Relaxed structures: LaRuGe

In LaRuGe, a fraction x of the Ge atoms was replaced by Si. Every composition used one cell of 12 atoms with 4 of these sites, and the atoms and the lattice relaxed.

LaRuGe (P4/nmm), relaxed in vdW-DF3-opt2 (Quantum ESPRESSO):
{"group": "P4/nmm", "origin": 2, "cell": {"a": 4.316, "c": 6.994}, "sites": [["Ge", "2c", 0.25, 0.25, 0.186], ["La", "2c", 0.25, 0.25, 0.6875], ["Ru", "2a", 0.25, 0.75, 0]]}

LaRuGe (P4/nmm), relaxed in HISS (our DFT code):
{"group": "P4/nmm", "origin": 2, "cell": {"a": 4.322, "c": 7.103}, "sites": [["Ge", "2c", 0.25, 0.25, 0.1732], ["La", "2c", 0.25, 0.25, 0.6941], ["Ru", "2a", 0.25, 0.75, 0]]}

La4Ru4SiGe3 (I4mm), relaxed in PBEsol (our DFT code):
{"group": "I4mm", "cell": {"a": 6.038, "c": 13.99}, "sites": [["Ge", "2a", 0, 0, 0.6562], ["Ge", "4b", 0, 0.5, 0.3418], ["La", "2a", 0, 0, 0.4065], ["La", "2a", 0, 0, 0.9064], ["La", "4b", 0, 0.5, 0.093], ["Ru", "8c", 0.2488, 0.2488, 0.2487], ["Si", "2a", 0, 0, 0.1667]]}

La4Ru4SiGe3 (I4mm), relaxed in HISS (our DFT code):
{"group": "I4mm", "cell": {"a": 6.074, "c": 14.302}, "sites": [["Ge", "2a", 0, 0, 0.6619], ["Ge", "4b", 0, 0.5, 0.3359], ["La", "2a", 0, 0, 0.4038], ["La", "2a", 0, 0, 0.9027], ["La", "4b", 0, 0.5, 0.0961], ["Ru", "8c", 0.2484, 0.2484, 0.2486], ["Si", "2a", 0, 0, 0.1733]]}

La2Ru2SiGe (Imma), relaxed in PBEsol (our DFT code):
{"group": "Imma", "cell": {"a": 6.007, "b": 6.01, "c": 14.026}, "sites": [["Ge", "4e", 0, 0.25, 0.8432], ["La", "4e", 0, 0.25, 0.0925], ["La", "4e", 0, 0.25, 0.5924], ["Ru", "8g", 0.25, 0.0021, 0.25], ["Si", "4e", 0, 0.25, 0.3328]]}

La2Ru2SiGe (Imma), relaxed in vdW-DF3-opt2 (Quantum ESPRESSO):
{"group": "Imma", "cell": {"a": 6.045, "b": 6.048, "c": 14.066}, "sites": [["Ge", "4e", 0, 0.25, 0.8437], ["La", "4e", 0, 0.25, 0.092], ["La", "4e", 0, 0.25, 0.5917], ["Ru", "8g", 0.25, 0.002, 0.25], ["Si", "4e", 0, 0.25, 0.3332]]}

La2Ru2SiGe (Imma), relaxed in r2SCAN+SOC (our DFT code):
{"group": "Imma", "cell": {"a": 6.067, "b": 6.071, "c": 14.276}, "sites": [["Ge", "4e", 0, 0.25, 0.841], ["La", "4e", 0, 0.25, 0.0944], ["La", "4e", 0, 0.25, 0.595], ["Ru", "8g", 0.25, 0.0028, 0.25], ["Si", "4e", 0, 0.25, 0.3303]]}

La2Ru2SiGe (Imma), relaxed in HISS (our DFT code):
{"group": "Imma", "cell": {"a": 6.036, "b": 6.041, "c": 14.396}, "sites": [["Ge", "4e", 0, 0.25, 0.8372], ["La", "4e", 0, 0.25, 0.0955], ["La", "4e", 0, 0.25, 0.5964], ["Ru", "8g", 0.25, 0.0029, 0.25], ["Si", "4e", 0, 0.25, 0.3262]]}

La2Ru2SiGe (Imma), relaxed in HSE06 (our DFT code):
{"group": "Imma", "cell": {"a": 6.043, "b": 6.047, "c": 14.348}, "sites": [["Ge", "4e", 0, 0.25, 0.8389], ["La", "4e", 0, 0.25, 0.095], ["La", "4e", 0, 0.25, 0.5956], ["Ru", "8g", 0.25, 0.0027, 0.25], ["Si", "4e", 0, 0.25, 0.328]]}

La4Ru4Si3Ge (I4mm), relaxed in PBEsol (our DFT code):
{"group": "I4mm", "cell": {"a": 5.98, "c": 14.052}, "sites": [["Ge", "2a", 0, 0, 0.8427], ["La", "2a", 0, 0, 0.0914], ["La", "2a", 0, 0, 0.5911], ["La", "4b", 0, 0.5, 0.4081], ["Ru", "8c", 0.2491, 0.2491, 0.2488], ["Si", "2a", 0, 0, 0.3323], ["Si", "4b", 0, 0.5, 0.1655]]}

La4Ru4Si3Ge (I4mm), relaxed in HISS (our DFT code):
{"group": "I4mm", "cell": {"a": 6.003, "c": 14.487}, "sites": [["Ge", "2a", 0, 0, 0.8363], ["La", "2a", 0, 0, 0.0947], ["La", "2a", 0, 0, 0.5955], ["La", "4b", 0, 0.5, 0.4041], ["Ru", "8c", 0.2487, 0.2487, 0.2488], ["Si", "2a", 0, 0, 0.3256], ["Si", "4b", 0, 0.5, 0.1721]]}

LaRuSi (P4/nmm), relaxed in vdW-DF3-opt2 (Quantum ESPRESSO):
{"group": "P4/nmm", "origin": 2, "cell": {"a": 4.238, "c": 7.058}, "sites": [["La", "2c", 0.25, 0.25, 0.3196], ["Ru", "2a", 0.25, 0.75, 0], ["Si", "2c", 0.25, 0.25, 0.8312]]}

LaRuSi (P4/nmm), relaxed in r2SCAN+SOC (our DFT code):
{"group": "P4/nmm", "origin": 2, "cell": {"a": 4.246, "c": 7.197}, "sites": [["La", "2c", 0.25, 0.25, 0.6868], ["Ru", "2a", 0.25, 0.75, 0], ["Si", "2c", 0.25, 0.25, 0.1625]]}

LaRuSi (P4/nmm), relaxed in HISS (our DFT code):
{"group": "P4/nmm", "origin": 2, "cell": {"a": 4.22, "c": 7.29}, "sites": [["La", "2c", 0.25, 0.25, 0.6904], ["Ru", "2a", 0.25, 0.75, 0], ["Si", "2c", 0.25, 0.25, 0.1542]]}

LaRuSi (P4/nmm), relaxed in HSE06 (our DFT code):
{"group": "P4/nmm", "origin": 2, "cell": {"a": 4.226, "c": 7.246}, "sites": [["La", "2c", 0.25, 0.25, 0.6886], ["Ru", "2a", 0.25, 0.75, 0], ["Si", "2c", 0.25, 0.25, 0.1581]]}
